Relaxed structures: CsPbI3

In CsPbI3, every Pb atom was replaced by Sn or Ba. Each began in the structure of CsPbI3, and the atoms and the lattice relaxed within its symmetry.

CsSnI3 (Pnma), relaxed in PBEsol (VASP):
{"group": "Pnma", "cell": {"a": 10.39, "b": 4.69, "c": 17.569}, "sites": [["Cs", "4c", 0.0816, 0.75, 0.6711], ["I", "4c", 0.0306, 0.25, 0.1138], ["I", "4c", 0.1627, 0.25, 0.4995], ["I", "4c", 0.2051, 0.75, 0.2888], ["Sn", "4c", 0.1586, 0.25, 0.9399]]}

CsBaI3 (Pnma), relaxed in PBEsol (VASP):
{"group": "Pnma", "cell": {"a": 9.089, "b": 5.249, "c": 20.241}, "sites": [["Ba", "4c", 0.237, 0.25, 0.9566], ["Cs", "4c", 0.1328, 0.75, 0.6988], ["I", "4c", 0.009, 0.75, 0.908], ["I", "4c", 0.1314, 0.25, 0.553], ["I", "4c", 0.1698, 0.75, 0.2944]]}

CsBaI3 (Pnma), held on the lattice of CsPbI3, relaxed in PBEsol (VASP):
{"group": "Pnma", "cell": {"a": 10.425, "b": 4.764, "c": 17.652}, "sites": [["Ba", "4c", 0.1803, 0.25, 0.94], ["Cs", "4c", 0.0892, 0.75, 0.682], ["I", "4c", 0.0316, 0.25, 0.1122], ["I", "4c", 0.1466, 0.25, 0.523], ["I", "4c", 0.1798, 0.75, 0.2738]]}
